Relaxed structures from a DFT study of InGaZnO4 (R3m) with H on 1.56% of the O sites (7.7×10²⁰ cm⁻³); crystal with Ga and Zn in separate layers, periodic array of neutral dopants, site beside 1 Ga and 3 Zn, at the undoped r2SCAN lattice

They can include metastable forms, forms that only their symmetry keeps from distorting, and reference structures, such as a clean host or a free molecule. Many lattices were held, and may come from another functional.

A doped cell (16 Ga, 1 H, 16 In, 63 O and 16 Zn atoms), relaxed in r2SCAN on the undoped crystal's lattice:
112
Lattice="-6.6213 3.8228 8.5883 6.6213 3.8228 8.5883 0 7.6456 -8.5883" pbc="T T T"
O -0.102 7.587 -6.205
O -0.052 3.858 -4.119
O 1.599 6.717 -4.119
O -3.306 9.495 -4.119
O -0.005 9.495 -4.119
O 3.31 9.556 -4.121
O -1.655 6.69 -3.92
In 0.022 7.658 -2.903
O 1.69 8.621 -1.958
O 0.028 5.718 -1.928
O -1.655 8.634 -1.928
Zn -3.324 5.727 0.038
Zn 0.013 5.727 0.038
Zn -1.655 8.617 0.038
Zn 1.665 8.607 0.009
H 4.966 10.513 0.161
O -0.002 1.882 0.55
O 3.335 7.663 0.55
O -4.993 10.525 0.55
O 1.682 10.525 0.55
O -1.655 4.765 0.555
O 1.676 4.766 0.557
O -3.322 7.652 0.555
O 0.012 7.652 0.555
O -1.655 10.537 0.557
O 4.966 8.719 2.383
O 3.412 11.41 2.383
Ga -0.012 1.894 2.522
O -1.655 2.859 2.506
O 1.639 2.853 2.507
Ga -1.655 4.777 2.527
Ga 1.662 4.774 2.521
O -3.313 5.733 2.493
O 0.003 5.733 2.493
O 3.314 5.755 2.507
Ga -3.312 7.646 2.527
Ga 0.001 7.646 2.527
Ga 3.32 7.664 2.522
O -4.973 8.605 2.506
O -1.655 8.604 2.493
O 1.662 8.605 2.506
Ga -4.987 10.511 2.522
Ga -1.655 10.521 2.521
Ga 1.676 10.511 2.522
O -3.33 11.461 2.507
O 0.02 11.461 2.507
Ga 4.966 10.513 2.847
O -4.969 4.777 4.469
O -1.655 4.773 4.474
O 1.659 4.777 4.469
O 4.966 4.78 4.467
O -3.315 7.648 4.474
O 0.005 7.648 4.474
O 3.362 7.681 4.469
O -1.655 10.517 4.469
O 1.712 10.54 4.469
O 0.001 13.379 4.467
In -1.655 2.859 5.533
In 1.657 2.865 5.53
In -3.312 5.733 5.55
In 0.001 5.733 5.55
In 3.313 5.734 5.53
In -4.973 8.606 5.533
In -1.655 8.603 5.55
In 1.663 8.606 5.533
In -3.312 11.47 5.53
In 0.001 11.47 5.53
In 4.966 8.576 5.686
In 3.288 11.481 5.686
O -3.316 3.809 6.591
O 0.005 3.809 6.591
O 3.318 3.819 6.603
O 4.966 6.65 6.631
O -4.98 6.692 6.591
O -1.655 6.69 6.602
O 1.67 6.692 6.591
O -3.32 9.568 6.591
O 0.009 9.568 6.591
O -1.655 12.432 6.603
O 1.621 12.444 6.631
O 3.283 9.541 6.66
Zn -3.317 3.823 8.563
Zn 0.006 3.823 8.563
Zn 3.326 3.814 8.561
Zn -4.969 6.684 8.563
Zn -1.655 6.69 8.572
Zn 1.659 6.684 8.563
Zn 4.966 6.679 8.597
Zn -3.308 9.563 8.563
Zn -0.003 9.563 8.563
Zn -1.655 12.442 8.561
Zn 1.646 12.43 8.597
O -3.316 5.731 9.129
O 0.005 5.731 9.129
O 3.313 5.705 9.138
O -1.655 8.607 9.129
O 1.634 8.589 9.145
O -0.024 11.485 9.138
Ga -3.315 5.732 11.099
Ga 0.004 5.732 11.099
Ga 3.322 5.717 11.111
O -1.655 6.69 11.084
O 1.671 6.676 11.095
Ga -1.655 8.606 11.099
Ga 1.648 8.597 11.109
O -0.004 9.578 11.095
Ga -0.009 11.487 11.111
In -1.655 6.69 14.114
In 1.654 6.688 14.118
In -0.002 9.557 14.118
O -0.007 7.642 15.191
Zn -0.015 7.637 17.149
